Relaxed structures: HfH2

Films of HfH2 with (100) faces were cut to different thicknesses. Each has the bulk's composition, and bare surfaces. The in-plane lattice was held at the bulk's, and all atoms relaxed.

HfH2 (I4/mmm), relaxed in PBEsol (GPAW):
{"group": "I4/mmm", "cell": {"a": 3.469, "c": 4.234}, "sites": [["H", "4d", 0, 0.5, 0.25], ["Hf", "2a", 0, 0, 0]]}

HfH2 (I4/mmm), relaxed in PBE+SOC (our DFT code):
{"group": "I4/mmm", "cell": {"a": 3.484, "c": 4.319}, "sites": [["H", "4d", 0, 0.5, 0.25], ["Hf", "2a", 0, 0, 0]]}

HfH2 (I4/mmm), relaxed in optB88-vdW (CP2K):
{"group": "I4/mmm", "cell": {"a": 3.462, "c": 4.254}, "sites": [["H", "4d", 0, 0.5, 0.25], ["Hf", "2a", 0, 0, 0]]}

The (100) surface of HfH2 (I4/mmm), 3.5 Å film, relaxed in PBEsol (GPAW):
6
Lattice="3.4691 0 0 0 4.2341 0 0 0 14.7331" pbc="T T F"
H 0 1.049 6.34
H 0 3.185 6.34
Hf 1.735 2.117 6.746
Hf 0 0 7.987
H 1.735 1.068 8.393
H 1.735 3.167 8.393

The (100) surface of HfH2 (I4/mmm), 3.5 Å film, relaxed in PBE+SOC (our DFT code):
6
Lattice="3.4835 0 0 0 4.3198 0 0 0 14.7331" pbc="T T F"
H 0 1.088 6.336
H 0 3.232 6.336
Hf 1.742 2.16 6.766
Hf 0 0 7.968
H 1.742 1.072 8.397
H 1.742 3.248 8.397

The (100) surface of HfH2 (I4/mmm), 3.5 Å film, relaxed in optB88-vdW (CP2K):
6
Lattice="3.4623 0 0 0 4.2541 0 0 0 14.7331" pbc="T T F"
H 0 1.056 6.388
H 0 3.198 6.388
Hf 1.731 2.127 6.728
Hf 0 0 8.005
H 1.731 1.071 8.345
H 1.731 3.183 8.345

The (100) surface of HfH2 (I4/mmm), 5.2 Å film, relaxed in PBEsol (GPAW):
9
Lattice="3.4691 0 0 0 4.2341 0 0 0 16.4661" pbc="T T F"
H 0 1.059 6.471
H 0 3.175 6.471
Hf 1.735 2.117 6.752
Hf 0 0 8.233
H 1.735 0.952 8.233
H 1.735 3.282 8.233
Hf 1.735 2.117 9.715
H 0 1.059 9.995
H 0 3.175 9.995

The (100) surface of HfH2 (I4/mmm), 5.2 Å film, relaxed in PBE+SOC (our DFT code):
9
Lattice="3.4835 0 0 0 4.3198 0 0 0 16.4661" pbc="T T F"
H 0 1.091 6.472
H 0 3.229 6.472
Hf 1.742 2.16 6.756
Hf 0 0 8.233
H 1.742 0.971 8.233
H 1.742 3.349 8.233
Hf 1.742 2.16 9.71
H 0 1.091 9.994
H 0 3.229 9.994

The (100) surface of HfH2 (I4/mmm), 5.2 Å film, relaxed in optB88-vdW (CP2K):
9
Lattice="3.4623 0 0 0 4.2541 0 0 0 16.4661" pbc="T T F"
H 0 1.078 6.509
H 0 3.176 6.509
Hf 1.731 2.127 6.76
Hf 0 0 8.233
H 1.731 0.971 8.233
H 1.731 3.284 8.233
Hf 1.731 2.127 9.706
H 0 1.078 9.957
H 0 3.176 9.957

The (100) surface of HfH2 (I4/mmm), 6.9 Å film, relaxed in PBEsol (GPAW):
12
Lattice="3.4691 0 0 0 4.2341 0 0 0 18.1992" pbc="T T F"
H 0 1.075 6.417
H 0 3.159 6.417
Hf 1.735 2.117 6.711
Hf 0 0 8.128
H 1.735 1.061 8.313
H 1.735 3.173 8.313
H 0 1.056 9.886
H 0 3.178 9.886
Hf 1.735 2.117 10.072
Hf 0 0 11.488
H 1.735 1.042 11.782
H 1.735 3.192 11.782

The (100) surface of HfH2 (I4/mmm), 6.9 Å film, relaxed in PBE+SOC (our DFT code):
12
Lattice="3.4835 0 0 0 4.3198 0 0 0 18.1992" pbc="T T F"
H 0 1.107 6.417
H 0 3.213 6.417
Hf 1.742 2.16 6.716
Hf 0 0 8.12
H 1.742 1.083 8.311
H 1.742 3.237 8.311
H 0 1.077 9.888
H 0 3.243 9.888
Hf 1.742 2.16 10.079
Hf 0 0 11.483
H 1.742 1.053 11.782
H 1.742 3.267 11.782

The (100) surface of HfH2 (I4/mmm), 6.9 Å film, relaxed in optB88-vdW (CP2K):
12
Lattice="3.4623 0 0 0 4.2541 0 0 0 18.1992" pbc="T T F"
H 0 1.09 6.464
H 0 3.164 6.464
Hf 1.731 2.127 6.716
Hf 0 0 8.131
H 1.731 1.073 8.302
H 1.731 3.181 8.302
H 0 1.054 9.897
H 0 3.2 9.897
Hf 1.731 2.127 10.068
Hf 0 0 11.483
H 1.731 1.037 11.735
H 1.731 3.217 11.735

The (100) surface of HfH2 (I4/mmm), 8.7 Å film, relaxed in PBEsol (GPAW):
15
Lattice="3.4691 0 0 0 4.2341 0 0 0 19.9322" pbc="T T F"
H 0 1.066 6.439
H 0 3.168 6.439
Hf 1.735 2.117 6.712
Hf 0 0 8.175
H 1.735 1.032 8.293
H 1.735 3.202 8.293
H 0 1.042 9.966
Hf 1.735 2.117 9.966
H 0 3.192 9.966
H 1.735 1.032 11.639
H 1.735 3.202 11.639
Hf 0 0 11.757
Hf 1.735 2.117 13.22
H 0 1.066 13.494
H 0 3.168 13.494

The (100) surface of HfH2 (I4/mmm), 8.7 Å film, relaxed in PBE+SOC (our DFT code):
15
Lattice="3.4835 0 0 0 4.3198 0 0 0 19.9322" pbc="T T F"
H 0 1.098 6.446
H 0 3.222 6.446
Hf 1.742 2.16 6.725
Hf 0 0 8.171
H 1.742 1.049 8.296
H 1.742 3.271 8.296
H 0 1.064 9.966
Hf 1.742 2.16 9.966
H 0 3.256 9.966
H 1.742 1.049 11.636
H 1.742 3.271 11.636
Hf 0 0 11.761
Hf 1.742 2.16 13.207
H 0 1.098 13.486
H 0 3.222 13.486

The (100) surface of HfH2 (I4/mmm), 8.7 Å film, relaxed in optB88-vdW (CP2K):
15
Lattice="3.4623 0 0 0 4.2541 0 0 0 19.9322" pbc="T T F"
H 0 1.081 6.497
H 0 3.173 6.497
Hf 1.731 2.127 6.727
Hf 0 0 8.187
H 1.731 1.047 8.297
H 1.731 3.207 8.297
H 0 1.054 9.966
Hf 1.731 2.127 9.966
H 0 3.2 9.966
H 1.731 1.047 11.635
H 1.731 3.207 11.635
Hf 0 0 11.746
Hf 1.731 2.127 13.205
H 0 1.081 13.435
H 0 3.173 13.435
